Rb2AcBiS4 (P2/m)

The starting structure is a calculated one from the Alexandria database (agm004827319).

r2SCAN: meta-GGA DFT (our DFT code), gave the structure
HSE06: hybrid DFT (our DFT code), at the r2SCAN geometry
PBEsol: plane-wave DFT (our DFT code), relaxed for itself
r2SCAN+SOC: meta-GGA DFT (our DFT code), relaxed for itself

Computing times, on virtual CPUs of a shared AMD EPYC server
Method | k-points | One run
r2SCAN (our DFT code) | 4×6×4 | 86 s on 1 CPU
PBEsol (our DFT code) | 4×6×4 | 66 s on 1 CPU
r2SCAN+SOC (our DFT code) | 4×6×4 | 2.4 min on 2 CPUs
mTASK (VASP) | 4×6×4 | not given
HSE06 (our DFT code) | 2×3×2 | 64 s on 1 CPU
DD-RSH-CAM (VASP) | 2×3×2 | not given
One run is the wall time to compute the 8-atom cell from scratch, at fixed geometry with those k-points, plus any analysis of its bands, orbitals and charges, which differs between methods. One run of DD-RSH-CAM (VASP) leaves out the run for its permittivity.

The formation energy's elemental references include the S8 molecule.

The crystal is monoclinic (P2/m). Its primitive cell in extended XYZ format, in Å:
8
Lattice="7.447 0 0.0049 0 4.3199 0 -2.4969 0 7.7016" pbc="T T T"
S -0.083 0 5.405
S 5.033 0 2.301
S 1.157 2.16 2.271
S 3.793 2.16 5.435
Rb 0 0 0
Rb 3.724 2.16 0.002
Bi -1.248 2.16 3.851
Ac 2.475 0 3.853

Rb has 6 S at 3.33 to 3.43 Å; Ac has 6 S at 2.98 to 2.99 Å; Bi has 6 S at 2.88 to 2.91 Å.

Property | r2SCAN | HSE06 | PBEsol | r2SCAN+SOC
Band gap (eV) | 2.24 | 2.59 | 1.92 | 1.80
Formation energy (eV/atom) | −1.558 | n/a | −1.357 | −1.513
Volume per atom (Å³) | 30.98 | n/a | 29.93 | 31.04
Bulk modulus (GPa) | n/a | n/a | 39 | n/a
Harmonic-mean hole mass (m_e) | 0.82 | n/a | 0.73 | 0.81
Long-wavelength refractive index | 2.29 | n/a | 2.41 | n/a
Shear modulus (GPa) | n/a | n/a | 22 | n/a

In r2SCAN the gap is indirect; the valence edge is mainly S p; the conduction edge is mainly Bi p.

At 0 K, r2SCAN finds it unstable, with imaginary vibration at the zone centre (down to 46i cm⁻¹), though PBEsol in the program VASP finds no imaginary vibration at the zone centre.